CuAgAl2 (R-3m)

CuAgAl2 was built from NiAgAl2 (R-3m; itself made from Al by substitution) by replacing Ni by Cu.

Method
PBE: plane-wave DFT (VASP), gave the structure
SevenNet-l3i5: machine-learned potential, relaxed for itself

Computing times, on virtual CPUs of a shared server
Method | k-points | One run
PBE (VASP) | 14×14×14 | 3.6 min on 1 CPU
SevenNet-l3i5 | n/a | under 1 s on 1 CPU
One run is the wall time to compute the 4-atom cell from scratch, at fixed geometry with those k-points, plus any analysis of its bands, orbitals and charges, which differs between methods.

The plasma energy is the unscreened one, from the bands' slopes on the Fermi surface, which was sampled on a fine grid of its own, and not on the k-mesh. It is not the plasmon's energy, which is shifted by transitions between bands. Among metals that have been measured, Drude fits to optical data mostly come within 10% of such values for simple and noble metals. They are up to about 40% lower for transition metals and their compounds, and lower still for strongly correlated ones. The mean over directions is a root mean square. The product ρλ of resistivity and mean free path follows from the Fermi surface alone, which was sampled on a fine grid of its own, and not on the k-mesh. It assumes one mean free path λ for all electrons, and gives neither ρ nor λ by itself. The smaller it is, the less resistivity a thin film's or wire's surfaces add. As a guide to real films it is rough: among metals that have been measured, fits to resistivity against thickness match it for some, and are larger for most, at times tenfold. The mean over directions is a harmonic one.

Structure
The crystal is trigonal (R-3m). Its primitive cell in fractional coordinates:
a, b, c = 2.881, 2.881, 8.735 Å; α, β, γ = 99.49°, 99.49°, 60°
Al 0.2556 0.2556 0.7669
Al 0.7444 0.7444 0.2331
Cu 0 0 0
Ag 0.5 0.5 0.5

Stability
At 0 K, SevenNet-l3i5 finds no imaginary vibration in a supercell of 64 atoms.

Properties
Method | Formation energy (eV/atom) | Volume per atom (Å³) | Drude plasma energy (mean over directions), in eV | Resistivity times mean free path, ρλ (mean over directions), in 10⁻¹⁶ Ω m²
PBE | −0.073 | 15.41 | 8.19 | 8.13
SevenNet-l3i5 | −0.090 | 15.40 | n/a | n/a

It has no band gap in PBE.